Relaxed structures: CoCuAl

In CoCuAl, every Co atom was replaced by Ru or Ir. Each began in the structure of CoCuAl, and the atoms and the lattice relaxed within its symmetry.

CoCuAl (F-43m), relaxed in PBE (VASP):
{"group": "F-43m", "cell": {"a": 5.537}, "sites": [["Al", "4d", 0.25, 0.25, 0.75], ["Co", "4c", 0.25, 0.25, 0.25], ["Cu", "4b", 0, 0, 0.5]]}

CoCuAl (F-43m), relaxed in MS2 (VASP):
{"group": "F-43m", "cell": {"a": 5.452}, "sites": [["Al", "4c", 0.25, 0.25, 0.25], ["Co", "4d", 0.25, 0.25, 0.75], ["Cu", "4b", 0, 0, 0.5]]}

RuCuAl (F-43m), relaxed in MS2 (VASP):
{"group": "F-43m", "cell": {"a": 5.601}, "sites": [["Al", "4c", 0.25, 0.25, 0.25], ["Cu", "4b", 0, 0, 0.5], ["Ru", "4d", 0.25, 0.25, 0.75]]}

IrCuAl (F-43m), unstable to distortion according to a learned potential, relaxed in PBE (VASP):
{"group": "F-43m", "cell": {"a": 5.699}, "sites": [["Al", "4d", 0.25, 0.25, 0.75], ["Cu", "4b", 0, 0, 0.5], ["Ir", "4c", 0.25, 0.25, 0.25]]}

IrCuAl (F-43m), unstable to distortion according to a learned potential, relaxed in MS2 (VASP):
{"group": "F-43m", "cell": {"a": 5.623}, "sites": [["Al", "4d", 0.25, 0.25, 0.75], ["Cu", "4b", 0, 0, 0.5], ["Ir", "4c", 0.25, 0.25, 0.25]]}

RuCuAl (F-43m), held on the lattice of CoCuAl, relaxed in PBEsol (Quantum ESPRESSO):
{"group": "F-43m", "cell": {"a": 5.458}, "sites": [["Al", "4d", 0.25, 0.25, 0.75], ["Cu", "4b", 0, 0, 0.5], ["Ru", "4c", 0.25, 0.25, 0.25]]}

RuCuAl (F-43m), held on the lattice of CoCuAl, relaxed in PBE (VASP):
{"group": "F-43m", "cell": {"a": 5.537}, "sites": [["Al", "4c", 0.25, 0.25, 0.25], ["Cu", "4b", 0, 0, 0.5], ["Ru", "4d", 0.25, 0.25, 0.75]]}

RuCuAl (F-43m), held on the lattice of CoCuAl, relaxed in MS2 (VASP):
{"group": "F-43m", "cell": {"a": 5.452}, "sites": [["Al", "4c", 0.25, 0.25, 0.25], ["Cu", "4b", 0, 0, 0.5], ["Ru", "4d", 0.25, 0.25, 0.75]]}
